Crystal record: Pb2Bi2S5 (P3m1)

This crystal was derived from Pb2Bi2S5 (P-3m1) by rearranging the Pb and Bi atoms into a pattern of space group P3m1.

Structure relaxed by rev-vdW-DF2 in the program VASP.

Computing times, on virtual CPUs of a shared Intel Xeon server
Method | k-points | One run
rev-vdW-DF2 (VASP) | 9×9×1 | 4.5 min on 8 CPUs
r2SCAN+rVV10 (VASP) | 9×9×1 | 10 min on 4 CPUs
HSE06 (VASP) | 8×8×1 | 55 min on 16 CPUs
PBE0 (VASP) | 4×4×1 | 6.8 min on 16 CPUs
One run is the wall time to compute the 18-atom cell from scratch, at fixed geometry with those k-points, plus any analysis of its bands, orbitals and charges, which differs between methods. HSE06 (VASP) takes its exact exchange from every second k-point along each axis. Semilocal runs correct the energies, forces and stresses of PBE0 (VASP) for a coarse k-mesh, and a single run's time leaves them out.

Spin-orbit coupling is left out of the properties listed below, though the crystal holds Bi and Pb. The formation energy's elemental references include the S8 molecule. In rev-vdW-DF2 another ordering, of space group P-3m1, lies 22 meV/atom lower.

The crystal is trigonal (P3m1). Its primitive cell in extended XYZ format, in Å:
18
Lattice="4.1001 0 0 -2.0501 3.5508 0 0 0 32.5925" pbc="T T T"
S 0 0 0.064
S 0 0 16.233
S 0 2.367 6.895
S 0 2.367 23.056
S 2.05 1.184 9.45
S 2.05 1.184 25.541
S 0 2.367 12.68
S 0 2.367 29.425
S 2.05 1.184 3.62
S 2.05 1.184 19.785
Pb 0 2.367 1.899
Pb 0 2.367 18.06
Pb 2.05 1.184 14.491
Pb 0 0 26.91
Bi 2.05 1.184 30.879
Bi 0 0 5.508
Bi 0 0 21.67
Bi 0 0 10.871

Bi has 6 S at 2.74 to 3.03 Å.

Property | rev-vdW-DF2
Band gap (eV) | 0.10
Formation energy (eV/atom) | −0.533
Volume per atom (Å³) | 26.36

The rev-vdW-DF2 gap is so narrow that the bands may be crossed or inverted.